Relaxed structures: Pd2Si

Films of Pd2Si with (10-10) faces were cut to different thicknesses. Each has the bulk's composition, and bare surfaces. The in-plane lattice was held at the bulk's, and all atoms relaxed.

The (10-10) surface of Pd2Si (P-62m), 5.6 Å film, relaxed in PBEsol (VASP):
9
Lattice="3.4486 0 0 0 6.4681 0 0 0 17.4069" pbc="T T F"
Pd 1.724 4.804 6.637
Si 0 6.419 6.916
Pd 0 2.318 7.166
Pd 1.724 0.641 8.703
Si 1.724 3.099 8.703
Pd 0 4.753 8.703
Pd 0 2.318 10.241
Si 0 6.419 10.491
Pd 1.724 4.804 10.77

The (10-10) surface of Pd2Si (P-62m), 11.2 Å film, relaxed in PBEsol (VASP):
18
Lattice="3.4486 0 0 0 6.4681 0 0 0 23.0081" pbc="T T F"
Pd 1.724 4.849 6.69
Si 0 0.015 6.935
Pd 0 2.403 7.133
Pd 1.724 0.668 8.619
Si 1.724 3.191 8.6
Pd 0 4.892 8.833
Pd 0 2.302 10.136
Si 0 6.418 10.622
Pd 1.724 4.368 10.977
Pd 1.724 1.134 12.032
Si 0 3.184 12.386
Pd 0 5.536 12.873
Pd 0 1.658 14.176
Pd 1.724 3.902 14.389
Si 1.724 6.425 14.408
Pd 0 5.637 15.875
Si 0 3.249 16.073
Pd 1.724 1.615 16.318

The (10-10) surface of Pd2Si (P-62m), 16.8 Å film, relaxed in PBEsol (VASP):
27
Lattice="3.4486 0 0 0 6.4681 0 0 0 28.6093" pbc="T T F"
Pd 1.724 4.876 6.691
Si 0 0.043 6.942
Pd 0 2.431 7.142
Pd 1.724 0.695 8.627
Si 1.724 3.215 8.617
Pd 0 4.915 8.825
Pd 0 2.318 10.148
Si 0 6.443 10.612
Pd 1.724 4.379 10.966
Pd 1.724 1.225 12.087
Si 0 3.184 12.429
Pd 0 5.566 12.827
Pd 0 1.672 14.305
Pd 1.724 3.872 14.305
Si 1.724 6.426 14.305
Pd 0 5.566 15.783
Si 0 3.184 16.18
Pd 1.724 1.225 16.522
Pd 1.724 4.379 17.643
Si 0 6.443 17.998
Pd 0 2.318 18.462
Pd 0 4.915 19.784
Pd 1.724 0.695 19.982
Si 1.724 3.215 19.993
Pd 0 2.431 21.468
Si 0 0.043 21.668
Pd 1.724 4.876 21.919

The (10-10) surface of Pd2Si (P-62m), 22.4 Å film, relaxed in PBEsol (VASP):
36
Lattice="3.4486 0 0 0 6.4681 0 0 0 34.2105" pbc="T T F"
Pd 1.724 4.885 6.688
Si 0 0.051 6.939
Pd 0 2.439 7.14
Pd 1.724 0.705 8.627
Si 1.724 3.224 8.613
Pd 0 4.924 8.824
Pd 0 2.332 10.147
Si 0 6.454 10.612
Pd 1.724 4.398 10.966
Pd 1.724 1.232 12.081
Si 0 3.198 12.423
Pd 0 5.577 12.833
Pd 0 1.683 14.288
Pd 1.724 3.887 14.315
Si 1.724 6.435 14.314
Pd 0 5.576 15.799
Si 0 3.199 16.166
Pd 1.724 1.247 16.497
Pd 1.724 4.481 17.713
Si 0 6.433 18.044
Pd 0 2.342 18.411
Pd 1.724 0.653 19.896
Si 1.724 3.201 19.896
Pd 0 4.917 19.922
Pd 0 2.343 21.378
Si 0 6.432 21.787
Pd 1.724 4.466 22.13
Pd 1.724 1.164 23.245
Si 0 3.22 23.599
Pd 0 5.566 24.064
Pd 0 1.69 25.386
Pd 1.724 3.939 25.583
Si 1.724 6.458 25.597
Pd 0 5.673 27.071
Si 0 3.285 27.271
Pd 1.724 1.651 27.522
